Relaxed structures: TiRhCoGe

Biaxial strain was applied to TiRhCoGe in the (0001) plane. Positive strain is tensile. Indices refer to the conventional cell of the ordered crystal (R3m). On the cubic axes of the simpler crystal in which Co and Rh aren't told apart, (0001) is of the type {111}. The atoms and the rest of the lattice relaxed, so that the only stress is the imposed one.

TiRhCoGe (R3m), -1.6% biaxial strain in the (0001) plane, spin-polarized, relaxed in PBEsol (VASP):
{"group": "R3m", "cell": {"a": 4.14, "c": 10.416}, "sites": [["Co", "3a", 0, 0, 0.2511], ["Ge", "3a", 0, 0, 0.5012], ["Rh", "3a", 0, 0, 0.7487], ["Ti", "3a", 0, 0, 0.9991]]}

TiRhCoGe (R3m), -0.8% biaxial strain in the (0001) plane, spin-polarized, relaxed in PBEsol (VASP):
{"group": "R3m", "cell": {"a": 4.173, "c": 10.338}, "sites": [["Co", "3a", 0, 0, 0.2515], ["Ge", "3a", 0, 0, 0.5003], ["Rh", "3a", 0, 0, 0.7487], ["Ti", "3a", 0, 0, 0.9995]]}

TiRhCoGe (R3m), +0.8% biaxial strain in the (0001) plane, spin-polarized, relaxed in PBEsol (VASP):
{"group": "R3m", "cell": {"a": 4.241, "c": 10.198}, "sites": [["Co", "3a", 0, 0, 0.2522], ["Ge", "3a", 0, 0, 0.499], ["Rh", "3a", 0, 0, 0.7486], ["Ti", "3a", 0, 0, 0.0001]]}

TiRhCoGe (R3m), +1.6% biaxial strain in the (0001) plane, spin-polarized, relaxed in PBEsol (VASP):
{"group": "R3m", "cell": {"a": 4.274, "c": 10.135}, "sites": [["Co", "3a", 0, 0, 0.2525], ["Ge", "3a", 0, 0, 0.4985], ["Rh", "3a", 0, 0, 0.7486], ["Ti", "3a", 0, 0, 0.0004]]}

TiRhCoGe (R3m), +1.6% biaxial strain in the (0001) plane, other dimensions held, spin-polarized, relaxed in PBEsol (VASP):
{"group": "R3m", "cell": {"a": 4.274, "c": 10.264}, "sites": [["Co", "3a", 0, 0, 0.2524], ["Ge", "3a", 0, 0, 0.499], ["Rh", "3a", 0, 0, 0.7486], ["Ti", "3a", 0, 0, 0.0001]]}
